Trigonal Li2Mn3SbO8 from first principles

The starting structure is Materials Project mp-763186.

VASP relaxed the atoms and the lattice in PBE+U, with PBE PAW potentials (Li_sv, O, Mn_pv, Sb), a 520 eV cutoff, Gaussian smearing of 0.05 eV, U = 3.9 eV on Mn d and 5×5×2 k-points along the computed cell's own vectors. r2SCAN was run once at that geometry, with no U, from the same starting spins. The spins are collinear and spin–orbit coupling is left out, so no moment has an orbital part. An atom's moment is the part within a sphere round it, so the atoms' moments needn't add up to the cell's. In a test, such moments on V to Ni lay typically 0.2 to 0.4 μB from measured ordered moments. In a test, a search of spin orders like the one below ended with antiparallel spins for three in four known antiferromagnets, and with parallel ones for seven in eight ferromagnets.

Computing times, on virtual CPUs of a shared Intel Xeon server
Method | k-points | Work | Runs | Total CPU time
PBE+U (VASP) | 5×5×2 | 1 cell of 28 atoms, relaxed | 4 | 2 h
r2SCAN (VASP) | 5×5×2 | 1 cell of 28 atoms, fixed geometry | 1 | 68 min
A total includes any relaxation, mostly from another method's geometry, and further runs for band edges, spin states, other properties or references, whose cells and meshes can differ.

The PBE+U formation energy is against the pure elements, each relaxed by the same method but with no U on Mn. It includes the fitted corrections of Wang et al. (2021) that the Materials Project uses: −0.687 eV for each O and −1.668 eV for each Mn. In a test on known compounds, such values lay typically 0.05 eV per atom from measured enthalpies, and over 0.18 in one case of ten. It doesn't show whether the crystal is stable against other compounds.

Net spin moment of the 28-atom cell: PBE+U gives 24.00 μB, r2SCAN gives 24.00 μB
Formation energy: PBE+U gives −2.119 eV/atom
Volume: PBE+U gives 10.94 Å³ per atom

In PBE+U the state given has parallel spins, and a gap at the computed k-points. Its spins started with sizes of 5 μB on Mn. The crystal was first relaxed from a start with parallel spins, and two other patterns of signs were then tried at that geometry. The first state is the one given. The nearest other had antiparallel spins that cancel, and lay 6 meV per atom of Mn above it. So small a difference leaves the true order open. The relaxation kept the symmetry of the atoms and their starting spins. Any distortions of under 0.02 Å were then averaged out.

The crystal is trigonal, P31c (No. 159), with a = 6.013 Å, c = 9.787 Å. These and the sites are of the conventional cell, and the computed one has 28 atoms.

Element | Site | Position | Spin moment in PBE+U (μB) | Spin moment in r2SCAN (μB)
Li | 2b | 2/3, 1/3, 0.4066 | 0.00 | 0.00
Li | 2a | 0, 0, 0.4860 | 0.00 | 0.00
O | 6c | 0.3343, 0.1916, 0.0907 | 0.02 | 0.05
O | 6c | 0.0354, 0.4786, 0.3499 | 0.02 | 0.05
O | 2b | 1/3, 2/3, 0.1180 | −0.08 | −0.03
O | 2a | 0, 0, 0.2968 | −0.07 | −0.03
Mn | 6c | 0.1787, 0.3385, 0.2133 | 3.89 | 3.76
Sb | 2b | 1/3, 2/3, 0.4850 | 0.03 | 0.04